Relaxed structures: Ba4O3

In Ba4O3, one Ba atom in 16 was replaced by Ca, Sr or Cs. All runs used one cell of 28 atoms, in which the atoms and the lattice relaxed.

Ba4O3 (P-43m), relaxed in vdW-DF3-opt1 (Quantum ESPRESSO):
{"group": "P-43m", "cell": {"a": 6.017}, "sites": [["Ba", "4e", 0.2661, 0.2661, 0.7339], ["O", "3c", 0, 0.5, 0.5]]}

Ba4O3 (P-43m), relaxed in r2SCAN+D4 (our DFT code):
{"group": "P-43m", "cell": {"a": 6.045}, "sites": [["Ba", "4e", 0.2675, 0.2675, 0.7325], ["O", "3c", 0, 0.5, 0.5]]}

Ba4O3 (P-43m), relaxed in HISS (our DFT code):
{"group": "P-43m", "cell": {"a": 6.044}, "sites": [["Ba", "4e", 0.268, 0.268, 0.732], ["O", "3c", 0, 0.5, 0.5]]}

Ca substituting for Ba in Ba4O3 (P-43m), 1 in 16, relaxed in r2SCAN (our DFT code):
{"group": "R3m", "cell": {"a": 16.956, "c": 10.474}, "sites": [["Ba", "9b", 0.0004, 0.5002, 0.2318], ["Ba", "9b", 0.0766, 0.1532, 0.9263], ["Ba", "9b", 0.1786, 0.0893, 0.5873], ["Ba", "18c", 0.0097, 0.2503, 0.2558], ["Ca", "3a", 0, 0, 0.2281], ["O", "9b", 0.0748, 0.1496, 0.1704], ["O", "9b", 0.1666, 0.0833, 0.8325], ["O", "18c", 0.0822, 0.4133, 0.1654]]}

Ca substituting for Ba in Ba4O3 (P-43m), 1 in 16, relaxed in PBEsol (our DFT code):
{"group": "R3m", "cell": {"a": 16.75, "c": 10.341}, "sites": [["Ba", "9b", 0.0004, 0.5002, 0.7323], ["Ba", "9b", 0.0768, 0.1536, 0.4261], ["Ba", "9b", 0.1784, 0.0892, 0.0873], ["Ba", "18c", 0.0096, 0.2505, 0.7557], ["Ca", "3a", 0, 0, 0.7262], ["O", "9b", 0.0754, 0.1508, 0.6707], ["O", "9b", 0.1668, 0.0834, 0.3326], ["O", "18c", 0.0821, 0.4135, 0.6655]]}

Ca substituting for Ba in Ba4O3 (P-43m), 1 in 16, relaxed in r2SCAN+D4 (our DFT code):
{"group": "R3m", "cell": {"a": 16.911, "c": 10.442}, "sites": [["Ba", "9b", 0.0004, 0.5002, 0.7322], ["Ba", "9b", 0.0767, 0.1534, 0.4261], ["Ba", "9b", 0.1784, 0.0892, 0.0871], ["Ba", "18c", 0.0096, 0.2502, 0.7556], ["Ca", "3a", 0, 0, 0.7285], ["O", "9b", 0.0748, 0.1496, 0.6705], ["O", "9b", 0.1666, 0.0833, 0.3325], ["O", "18c", 0.0821, 0.4133, 0.6654]]}

Ca substituting for Ba in Ba4O3 (P-43m), 1 in 16, relaxed in HISS (our DFT code):
{"group": "R3m", "cell": {"a": 16.913, "c": 10.441}, "sites": [["Ba", "9b", 0.0003, 0.5001, 0.7318], ["Ba", "9b", 0.0766, 0.1532, 0.4259], ["Ba", "9b", 0.1787, 0.0893, 0.0874], ["Ba", "18c", 0.0099, 0.2506, 0.7559], ["Ca", "3a", 0, 0, 0.7286], ["O", "9b", 0.0751, 0.1502, 0.6699], ["O", "9b", 0.1666, 0.0833, 0.3325], ["O", "18c", 0.0822, 0.4135, 0.6656]]}

Ca substituting for Ba in Ba4O3 (P-43m), 1 in 16, relaxed in HSE06 (our DFT code):
{"group": "R3m", "cell": {"a": 16.933, "c": 10.451}, "sites": [["Ba", "9b", 0.0002, 0.5001, 0.7319], ["Ba", "9b", 0.0767, 0.1533, 0.4259], ["Ba", "9b", 0.1785, 0.0893, 0.0872], ["Ba", "18c", 0.0099, 0.2506, 0.756], ["Ca", "3a", 0, 0, 0.7284], ["O", "9b", 0.0752, 0.1503, 0.6699], ["O", "9b", 0.1666, 0.0833, 0.3326], ["O", "18c", 0.0823, 0.4136, 0.6656]]}

Sr substituting for Ba in Ba4O3 (P-43m), 1 in 16, relaxed in r2SCAN (our DFT code):
{"group": "R3m", "cell": {"a": 17.056, "c": 10.485}, "sites": [["Ba", "9b", 0.0001, 0.5, 0.7321], ["Ba", "9b", 0.0771, 0.1541, 0.4242], ["Ba", "9b", 0.1786, 0.0893, 0.088], ["Ba", "18c", 0.0108, 0.2531, 0.7559], ["O", "9b", 0.0794, 0.1588, 0.6683], ["O", "9b", 0.1667, 0.0833, 0.3327], ["O", "18c", 0.0827, 0.415, 0.6663], ["Sr", "3a", 0, 0, 0.7312]]}

Sr substituting for Ba in Ba4O3 (P-43m), 1 in 16, relaxed in PBEsol (our DFT code):
{"group": "R3m", "cell": {"a": 16.848, "c": 10.351}, "sites": [["Ba", "9b", 0.0001, 0.5, 0.7324], ["Ba", "9b", 0.0772, 0.1544, 0.4241], ["Ba", "9b", 0.1785, 0.0892, 0.0879], ["Ba", "18c", 0.0107, 0.2533, 0.7559], ["O", "9b", 0.0798, 0.1597, 0.6683], ["O", "9b", 0.1667, 0.0834, 0.3327], ["O", "18c", 0.0826, 0.4151, 0.6664], ["Sr", "3a", 0, 0, 0.7299]]}

Sr substituting for Ba in Ba4O3 (P-43m), 1 in 16, relaxed in vdW-DF3-opt1 (Quantum ESPRESSO):
{"group": "R3m", "cell": {"a": 16.931, "c": 10.405}, "sites": [["Ba", "9b", 0.0002, 0.5001, 0.7338], ["Ba", "9b", 0.0776, 0.1553, 0.4238], ["Ba", "9b", 0.1774, 0.0887, 0.0874], ["Ba", "18c", 0.0098, 0.2525, 0.7552], ["O", "9b", 0.0792, 0.1584, 0.6689], ["O", "9b", 0.1667, 0.0833, 0.3327], ["O", "18c", 0.0826, 0.4149, 0.6663], ["Sr", "3a", 0, 0, 0.7314]]}

Sr substituting for Ba in Ba4O3 (P-43m), 1 in 16, relaxed in r2SCAN+D4 (our DFT code):
{"group": "R3m", "cell": {"a": 17.011, "c": 10.455}, "sites": [["Ba", "9b", 0.0001, 0.5001, 0.2323], ["Ba", "9b", 0.0772, 0.1543, 0.9241], ["Ba", "9b", 0.1784, 0.0892, 0.5879], ["Ba", "18c", 0.0106, 0.253, 0.2558], ["O", "9b", 0.0794, 0.1588, 0.1683], ["O", "9b", 0.1666, 0.0833, 0.8327], ["O", "18c", 0.0826, 0.4149, 0.1663], ["Sr", "3a", 0, 0, 0.2315]]}

Sr substituting for Ba in Ba4O3 (P-43m), 1 in 16, relaxed in HISS (our DFT code):
{"group": "R3m", "cell": {"a": 17.007, "c": 10.453}, "sites": [["Ba", "9b", 0.0001, 0.5, 0.7319], ["Ba", "9b", 0.077, 0.1541, 0.4242], ["Ba", "9b", 0.1787, 0.0893, 0.0881], ["Ba", "18c", 0.0109, 0.2533, 0.7559], ["O", "9b", 0.0794, 0.1589, 0.6681], ["O", "9b", 0.1666, 0.0833, 0.3328], ["O", "18c", 0.0827, 0.4151, 0.6663], ["Sr", "3a", 0, 0, 0.7316]]}

Sr substituting for Ba in Ba4O3 (P-43m), 1 in 16, relaxed in HSE06 (our DFT code):
{"group": "R3m", "cell": {"a": 17.028, "c": 10.463}, "sites": [["Ba", "9b", 0, 0.5, 0.7321], ["Ba", "9b", 0.0771, 0.1542, 0.4241], ["Ba", "9b", 0.1786, 0.0893, 0.088], ["Ba", "18c", 0.0109, 0.2533, 0.7559], ["O", "9b", 0.0796, 0.1591, 0.668], ["O", "9b", 0.1666, 0.0833, 0.3327], ["O", "18c", 0.0827, 0.4151, 0.6664], ["Sr", "3a", 0, 0, 0.7314]]}

Cs substituting for Ba in Ba4O3 (P-43m), 1 in 16, spin-polarized, relaxed in r2SCAN (our DFT code):
{"group": "R3m", "cell": {"a": 17.252, "c": 10.457}, "sites": [["Ba", "9b", 0.0783, 0.1565, 0.4235], ["Ba", "9b", 0.1667, 0.3334, 0.0663], ["Ba", "9b", 0.1768, 0.0884, 0.091], ["Ba", "18c", 0.0132, 0.2601, 0.7543], ["Cs", "3a", 0, 0, 0.743], ["O", "9b", 0.0955, 0.1909, 0.6583], ["O", "9b", 0.1669, 0.0835, 0.3341], ["O", "18c", 0.0021, 0.2471, 0.0019]]}

Cs substituting for Ba in Ba4O3 (P-43m), 1 in 16, spin-polarized, relaxed in PBEsol (our DFT code):
{"group": "R3m", "cell": {"a": 17.035, "c": 10.32}, "sites": [["Ba", "9b", 0.0002, 0.5001, 0.2342], ["Ba", "9b", 0.0782, 0.1564, 0.9224], ["Ba", "9b", 0.1775, 0.0888, 0.5913], ["Ba", "18c", 0.0129, 0.2596, 0.2543], ["Cs", "3a", 0, 0, 0.2426], ["O", "9b", 0.0952, 0.1904, 0.1571], ["O", "9b", 0.1677, 0.0838, 0.8349], ["O", "18c", 0.0022, 0.2479, 0.502]]}

Cs substituting for Ba in Ba4O3 (P-43m), 1 in 16, spin-polarized, relaxed in r2SCAN+D4 (our DFT code):
{"group": "R3m", "cell": {"a": 17.203, "c": 10.429}, "sites": [["Ba", "9b", 0.0784, 0.1567, 0.9232], ["Ba", "9b", 0.1668, 0.3335, 0.5668], ["Ba", "9b", 0.1764, 0.0882, 0.5907], ["Ba", "18c", 0.0129, 0.26, 0.2543], ["Cs", "3a", 0, 0, 0.2434], ["O", "9b", 0.0954, 0.1908, 0.1583], ["O", "9b", 0.1669, 0.0834, 0.834], ["O", "18c", 0.0021, 0.2471, 0.5019]]}
